Relaxed structures: Sc2GaAlS6

A uniaxial stress strained Sc2GaAlS6 along [0001]. Positive strain is tensile. The atoms and the rest of the lattice relaxed, so that the only stress is the imposed one.

Sc2GaAlS6 (R3), -2% uniaxial strain along [0001], relaxed in PBEsol (ABINIT):
{"group": "R3", "cell": {"a": 6.328, "c": 16.448}, "sites": [["Al", "3a", 0, 0, 0.6522], ["Ga", "3a", 0, 0, 0.1451], ["S", "9b", 0.0131, 0.642, 0.9167], ["S", "9b", 0.0158, 0.3089, 0.7497], ["Sc", "3a", 0, 0, 0.3488], ["Sc", "3a", 0, 0, 0.8547]]}

Sc2GaAlS6 (R3), -1% uniaxial strain along [0001], relaxed in PBEsol (ABINIT):
{"group": "R3", "cell": {"a": 6.31, "c": 16.616}, "sites": [["Al", "3a", 0, 0, 0.6525], ["Ga", "3a", 0, 0, 0.1453], ["S", "9b", 0.0129, 0.6425, 0.9168], ["S", "9b", 0.015, 0.3088, 0.7499], ["Sc", "3a", 0, 0, 0.3481], ["Sc", "3a", 0, 0, 0.8541]]}

Sc2GaAlS6 (R3), +1% uniaxial strain along [0001], relaxed in PBEsol (ABINIT):
{"group": "R3", "cell": {"a": 6.275, "c": 16.952}, "sites": [["Al", "3a", 0, 0, 0.653], ["Ga", "3a", 0, 0, 0.1455], ["S", "9b", 0.0125, 0.6435, 0.9172], ["S", "9b", 0.0134, 0.3087, 0.7501], ["Sc", "3a", 0, 0, 0.3468], ["Sc", "3a", 0, 0, 0.8529]]}

Sc2GaAlS6 (R3), +2% uniaxial strain along [0001], relaxed in PBEsol (ABINIT):
{"group": "R3", "cell": {"a": 6.258, "c": 17.12}, "sites": [["Al", "3a", 0, 0, 0.6532], ["Ga", "3a", 0, 0, 0.1454], ["S", "9b", 0.0123, 0.6441, 0.9173], ["S", "9b", 0.0126, 0.3086, 0.7502], ["Sc", "3a", 0, 0, 0.3462], ["Sc", "3a", 0, 0, 0.8524]]}

Sc2GaAlS6 (R3), +2% uniaxial strain along [0001], other dimensions held, relaxed in PBEsol (ABINIT):
{"group": "R3", "cell": {"a": 6.292, "c": 17.12}, "sites": [["Al", "3a", 0, 0, 0.3472], ["Ga", "3a", 0, 0, 0.8555], ["S", "9b", 0.035, 0.689, 0.4158], ["S", "9b", 0.0379, 0.3587, 0.9163], ["Sc", "3a", 0, 0, 0.1474], ["Sc", "3a", 0, 0, 0.6538]]}
